Trigonal MgMnTi2O6 from first principles

The starting structure is Materials Project mp-1221959.

Method
VASP relaxed the atoms and the lattice in PBE+U, with PBE PAW potentials (O, Mg, Ti_pv, Mn_pv), a 520 eV cutoff, Gaussian smearing of 0.05 eV, U = 3.9 eV on Mn d and 5×4×3 k-points along the computed cell's own vectors. r2SCAN was run once at that geometry, with no U, from the same starting spins. The spins are collinear and spin–orbit coupling is left out, so no moment has an orbital part. An atom's moment is the part within a sphere round it, so the atoms' moments needn't add up to the cell's. In a test, such moments on V to Ni lay typically 0.2 to 0.4 μB from measured ordered moments. In a test, a search of spin orders like the one below ended with antiparallel spins for three in four known antiferromagnets, and with parallel ones for seven in eight ferromagnets.

Computing times, on virtual CPUs of a shared Intel Xeon server
Method | k-points | Work | Runs | Total CPU time
PBE+U (VASP) | 5×4×3 | 1 cell of 20 atoms, relaxed | 8 | 1.9 h
r2SCAN (VASP) | 5×4×3 | 1 cell of 20 atoms, fixed geometry | 1 | 35 min
A total includes any relaxation, mostly from another method's geometry, and further runs for band edges, spin states, other properties or references, whose cells and meshes can differ.

The PBE+U formation energy is against the pure elements, each relaxed by the same method but with no U on Mn. It includes the fitted corrections of Wang et al. (2021) that the Materials Project uses: −0.687 eV for each O and −1.668 eV for each Mn. In a test on known compounds, such values lay typically 0.05 eV per atom from measured enthalpies, and over 0.18 in one case of ten. It doesn't show whether the crystal is stable against other compounds.

Results
Property | Method and value
Net spin moment of the 20-atom cell | PBE+U gives 0.00 μB, r2SCAN gives 0.00 μB
Formation energy | PBE+U gives −3.165 eV/atom
Volume | PBE+U gives 10.87 Å³ per atom

In PBE+U the state given has antiparallel spins that cancel, and a gap at the computed k-points. Its spins started with sizes of 5 μB on Mn. The cell was doubled to hold this order. The crystal was first relaxed from a start with parallel spins, and two other patterns of signs were then tried at that geometry. The lower lay 3 meV per atom of Mn below the first state, so it was relaxed in its turn and is the one given. The first had parallel spins, with a net moment of 10.00 μB for this cell. So small a difference leaves the true order open. The relaxation kept the symmetry of the atoms and their starting spins. Any distortions of under 0.02 Å were then averaged out.

Structure
The crystal is trigonal (R3). Its 20-atom cell in fractional coordinates:
a, b, c = 5.147, 5.591, 7.6 Å; α, β, γ = 83.55°, 90°, 90°
O 0.8104 0.0179 0.2457
O 0.358 0.8495 0.4142
O 0.8316 0.6599 0.6038
O 0.2007 0.974 0.763
O 0.6237 0.1497 0.5874
O 0.1757 0.3504 0.3867
O 0.3104 0.5179 0.7457
O 0.858 0.3495 0.9142
O 0.3316 0.1599 0.1038
O 0.7007 0.474 0.263
O 0.1237 0.6497 0.0874
O 0.6757 0.8504 0.8867
Mg 0 0.7081 0.354
Mg 0.5 0.2081 0.854
Ti 0 0.7069 0.8535
Ti 0 0.2868 0.1434
Ti 0.5 0.2069 0.3535
Ti 0.5 0.7868 0.6434
Mn 0 0.2804 0.6402
Mn 0.5 0.7804 0.1402

Spin moments in μB, in the same order of atoms:
PBE+U: −0.01 −0.01 0.01 0.00 0.01 0.00 0.01 0.01 −0.01 0.00 −0.01 0.00 0.00 0.00 −0.02 −0.03 0.02 0.03 4.58 −4.58
r2SCAN: −0.02 −0.02 0.01 0.01 0.02 0.01 0.02 0.02 −0.01 −0.01 −0.02 −0.01 0.00 0.00 −0.03 −0.03 0.03 0.03 4.47 −4.47